Relaxed structures: Ru2Co3Al5

One point defect at a time was put into Ru2Co3Al5: Co vacancy (14-fold site); Ru-on-Co antisite (14-fold site); Al-on-Co antisite (8-fold site). The perfect cell has 40 atoms. Its lattice was held, and the atoms relaxed.

Ru2Co3Al5 (P4/mmm), relaxed in r2SCAN:
{"group": "P4/mmm", "cell": {"a": 2.896, "c": 14.471}, "sites": [["Al", "1b", 0, 0, 0.5], ["Al", "2g", 0, 0, 0.0975], ["Al", "2g", 0, 0, 0.3055], ["Co", "1c", 0.5, 0.5, 0], ["Co", "2h", 0.5, 0.5, 0.4045], ["Ru", "2h", 0.5, 0.5, 0.2019]]}

Ru2Co3Al5 (P4/mmm), relaxed in PBEsol:
{"group": "P4/mmm", "cell": {"a": 2.891, "c": 14.465}, "sites": [["Al", "1d", 0.5, 0.5, 0.5], ["Al", "2h", 0.5, 0.5, 0.0971], ["Al", "2h", 0.5, 0.5, 0.306], ["Co", "1a", 0, 0, 0], ["Co", "2g", 0, 0, 0.4046], ["Ru", "2g", 0, 0, 0.2019]]}

A neutral Co vacancy (14-fold site) in Ru2Co3Al5 (P4/mmm), 40-atom cell, relaxed in r2SCAN:
{"group": "I4mm", "cell": {"a": 5.792, "c": 28.941}, "sites": [["Al", "8c", 0.2468, 0.2468, 0.5005], ["Al", "8c", 0.2485, 0.2485, 0.2009], ["Al", "8c", 0.2487, 0.2487, 0.597], ["Al", "8c", 0.2493, 0.2493, 0.903], ["Al", "8c", 0.2496, 0.2496, 0.7986], ["Co", "2a", 0, 0, 0.0476], ["Co", "2a", 0, 0, 0.25], ["Co", "2a", 0, 0, 0.4512], ["Co", "2a", 0, 0, 0.75], ["Co", "2a", 0, 0, 0.9527], ["Co", "4b", 0, 0.5, 0.0478], ["Co", "4b", 0, 0.5, 0.2499], ["Co", "4b", 0, 0.5, 0.4532], ["Ru", "2a", 0, 0, 0.1485], ["Ru", "2a", 0, 0, 0.3506], ["Ru", "2a", 0, 0, 0.65], ["Ru", "2a", 0, 0, 0.8511], ["Ru", "4b", 0, 0.5, 0.1481], ["Ru", "4b", 0, 0.5, 0.3511]]}

A neutral Co vacancy (14-fold site) in Ru2Co3Al5 (P4/mmm), 40-atom cell, relaxed in PBEsol:
{"group": "I4mm", "cell": {"a": 5.782, "c": 28.929}, "sites": [["Al", "8c", 0.2467, 0.2467, 0.5005], ["Al", "8c", 0.2478, 0.2478, 0.5966], ["Al", "8c", 0.2483, 0.2483, 0.2012], ["Al", "8c", 0.2492, 0.2492, 0.9033], ["Al", "8c", 0.2496, 0.2496, 0.7985], ["Co", "2a", 0, 0, 0.0476], ["Co", "2a", 0, 0, 0.25], ["Co", "2a", 0, 0, 0.4512], ["Co", "2a", 0, 0, 0.7499], ["Co", "2a", 0, 0, 0.9528], ["Co", "4b", 0, 0.5, 0.0477], ["Co", "4b", 0, 0.5, 0.2498], ["Co", "4b", 0, 0.5, 0.4533], ["Ru", "2a", 0, 0, 0.1484], ["Ru", "2a", 0, 0, 0.3506], ["Ru", "2a", 0, 0, 0.6501], ["Ru", "2a", 0, 0, 0.8511], ["Ru", "4b", 0, 0.5, 0.148], ["Ru", "4b", 0, 0.5, 0.3512]]}

A neutral Ru-on-Co antisite (14-fold site) in Ru2Co3Al5 (P4/mmm), 40-atom cell, relaxed in r2SCAN:
{"group": "I4mm", "cell": {"a": 5.792, "c": 28.941}, "sites": [["Al", "8c", 0.2479, 0.2479, 0.0976], ["Al", "8c", 0.2479, 0.2479, 0.9994], ["Al", "8c", 0.2496, 0.2496, 0.4024], ["Al", "8c", 0.2499, 0.2499, 0.2018], ["Al", "8c", 0.2499, 0.2499, 0.7988], ["Co", "2a", 0, 0, 0.0477], ["Co", "2a", 0, 0, 0.2502], ["Co", "2a", 0, 0, 0.4506], ["Co", "2a", 0, 0, 0.7505], ["Co", "2a", 0, 0, 0.9517], ["Co", "4b", 0, 0.5, 0.0476], ["Co", "4b", 0, 0.5, 0.2503], ["Co", "4b", 0, 0.5, 0.4515], ["Ru", "2a", 0, 0, 0.1496], ["Ru", "2a", 0, 0, 0.3505], ["Ru", "2a", 0, 0, 0.5478], ["Ru", "2a", 0, 0, 0.6504], ["Ru", "2a", 0, 0, 0.8509], ["Ru", "4b", 0, 0.5, 0.1498], ["Ru", "4b", 0, 0.5, 0.3507]]}

A neutral Ru-on-Co antisite (14-fold site) in Ru2Co3Al5 (P4/mmm), 40-atom cell, relaxed in PBEsol:
{"group": "I4mm", "cell": {"a": 5.782, "c": 28.929}, "sites": [["Al", "8c", 0.2475, 0.2475, 0.9993], ["Al", "8c", 0.2475, 0.2475, 0.0974], ["Al", "8c", 0.2496, 0.2496, 0.4026], ["Al", "8c", 0.25, 0.25, 0.7986], ["Al", "8c", 0.25, 0.25, 0.202], ["Co", "2a", 0, 0, 0.0476], ["Co", "2a", 0, 0, 0.2502], ["Co", "2a", 0, 0, 0.4508], ["Co", "2a", 0, 0, 0.7505], ["Co", "2a", 0, 0, 0.9516], ["Co", "4b", 0, 0.5, 0.0476], ["Co", "4b", 0, 0.5, 0.2503], ["Co", "4b", 0, 0.5, 0.4515], ["Ru", "2a", 0, 0, 0.1497], ["Ru", "2a", 0, 0, 0.3505], ["Ru", "2a", 0, 0, 0.5478], ["Ru", "2a", 0, 0, 0.6502], ["Ru", "2a", 0, 0, 0.8509], ["Ru", "4b", 0, 0.5, 0.1499], ["Ru", "4b", 0, 0.5, 0.3507]]}

A neutral Al-on-Co antisite (8-fold site) in Ru2Co3Al5 (P4/mmm), 40-atom cell, spin-polarized, relaxed in r2SCAN (doubtful):
{"group": "I4/mmm", "cell": {"a": 5.792, "c": 28.941}, "sites": [["Al", "2b", 0, 0, 0.5], ["Al", "8f", 0.25, 0.25, 0.25], ["Al", "16m", 0.2373, 0.2373, 0.0511], ["Al", "16m", 0.2467, 0.2467, 0.3466], ["Co", "2a", 0, 0, 0], ["Co", "4c", 0, 0.5, 0], ["Co", "4e", 0, 0, 0.2024], ["Co", "4e", 0, 0, 0.2977], ["Co", "8g", 0, 0.5, 0.2024], ["Ru", "4e", 0, 0, 0.1044], ["Ru", "4e", 0, 0, 0.4033], ["Ru", "8g", 0, 0.5, 0.1015]]}

A neutral Al-on-Co antisite (8-fold site) in Ru2Co3Al5 (P4/mmm), 40-atom cell, spin-polarized, relaxed in PBEsol:
{"group": "I4/mmm", "cell": {"a": 5.782, "c": 28.929}, "sites": [["Al", "2b", 0, 0, 0.5], ["Al", "8f", 0.25, 0.25, 0.25], ["Al", "16m", 0.237, 0.237, 0.0511], ["Al", "16m", 0.2464, 0.2464, 0.3466], ["Co", "2a", 0, 0, 0], ["Co", "4c", 0, 0.5, 0], ["Co", "4e", 0, 0, 0.2024], ["Co", "4e", 0, 0, 0.2976], ["Co", "8g", 0, 0.5, 0.2024], ["Ru", "4e", 0, 0, 0.1047], ["Ru", "4e", 0, 0, 0.4035], ["Ru", "8g", 0, 0.5, 0.1017]]}
